Crystal record: In5PAs2Sb2 (Cm)

The starting structure is that of InSb (F-43m), with 1/5 of the Sb replaced by P and 2/5 of the Sb replaced by As in one ordered arrangement.

How was it computed?
We optimised the atoms and lattice with plane-wave PBEsol in VASP, keeping the symmetry. For comparison we relaxed it with the machine-learned potential PET-OMat-S.

Computing times, on virtual CPUs of a shared server
Method | k-points | One run
PBEsol (VASP) | 6×6×6 | 3.5 min on 8 CPUs
r2SCAN (VASP) | 6×6×6 | 10 min on 8 CPUs
PET-OMat-S | n/a | under 1 s on 1 CPU
One run is the wall time to compute the 10-atom cell from scratch, at fixed geometry with those k-points, plus any analysis of its bands, orbitals and charges, which differs between methods.

The formation energy's elemental references include orthorhombic P.

Where are the atoms?
The crystal is monoclinic (Cm). Its primitive cell in POSCAR format:
In5PAs2Sb2
1.0
0 0 -4.4015
-5.1293 -5.1812 2.2007
-8.0361 5.1812 2.2007
P As In Sb
1 2 5 2
Direct
0.3992 0.4543 0.344
0.1977 0.8424 0.5529
0.8018 0.6499 0.9537
0.9955 0.9936 0.9974
0.3868 0.2002 0.5733
0.8126 0.4184 0.2067
0.2095 0.6128 0.8061
0.595 0.7743 0.4157
0.6054 0.0491 0.1616
0.9967 0.255 0.7384

What is known of its stability?
At 0 K, PET-OMat-S finds no imaginary vibration in a supercell of 80 atoms.

What does the calculation predict?
Formation energy (eV/atom): PBEsol gives −0.128, PET-OMat-S gives −0.166
Volume per atom (Å³): PBEsol gives 30.02, PET-OMat-S gives 31.56
Bulk modulus (GPa): PET-OMat-S gives 44

It has no band gap in PBEsol.